Computed properties of Li2TeS4 (I-42m)

Li2TeS4 was derived from Cu2WS4 (I-42m) by replacing Cu by Li, then replacing W by Te.

How was it computed?
Structure relaxed by r2SCAN+rVV10 in the program VASP. Also run on that structure: the hybrid HSE06 (VASP) and the hybrid DD-RSH-CAM (VASP). Relaxed separately: rev-vdW-DF2 (VASP).

Computing times, on virtual CPUs of a shared Intel Xeon server
Method | k-points | One run
r2SCAN+rVV10 (VASP) | 6×6×6 | not given
rev-vdW-DF2 (VASP) | 6×6×6 | not given
r2SCAN (GPAW) | 6×6×6 | 93 s on 2 CPUs
DD-RSH-CAM (VASP) | 3×3×3 | not given
HSE06 (VASP) | 3×3×3 | not given
One run is the wall time to compute the 7-atom cell from scratch, at fixed geometry with those k-points, plus any analysis of its bands, orbitals and charges, which differs between methods. One run of DD-RSH-CAM (VASP) leaves out the run for its permittivity.

The DD-RSH-CAM k-mesh misses a band edge, which was reached by a step of 0.25 eV along the r2SCAN+rVV10 bands. Spin-orbit coupling is left out of the properties listed below, though the crystal holds Te. The formation energy's elemental references include the S8 molecule. DD-RSH-CAM is a range-separated dielectric-dependent hybrid on PBE, with full exact exchange at short range and a share 1/ε∞ at long range. Its range is here the published mean, and isn't fitted. By the cell's electronic permittivity in PBEsol, 1/ε∞ is 20.2%.

Where are the atoms?
Tetragonal, I-42m (No. 121), with a = 6.320 Å, c = 8.368 Å
S 8i (0.279, 0.279, 0.359)
Li 4c (0, 1/2, 0)
Te 2a (0, 0, 0)

Li has 4 S at 2.54 Å; Te has 4 S at 2.30 Å.

What does the calculation predict?
Band gap (eV): r2SCAN+rVV10 gives 2.02, HSE06 gives 2.73, rev-vdW-DF2 gives 1.36, DD-RSH-CAM gives 3.41
Formation energy (eV/atom): r2SCAN+rVV10 gives −0.543, rev-vdW-DF2 gives −0.476
Volume per atom (Å³): r2SCAN+rVV10 gives 23.87, rev-vdW-DF2 gives 23.84
Harmonic-mean electron mass (m_e): r2SCAN+rVV10 gives 1.261, rev-vdW-DF2 gives 1.170

In r2SCAN+rVV10 the valence edge is mainly S p; the conduction edge is mainly S p and Te s. Local-orbital vdW-DF2 in the program SIESTA disagrees on the volume per atom, giving 26.35 Å³. LDA in the program GPAW disagrees on the volume per atom, giving 21.91 Å³.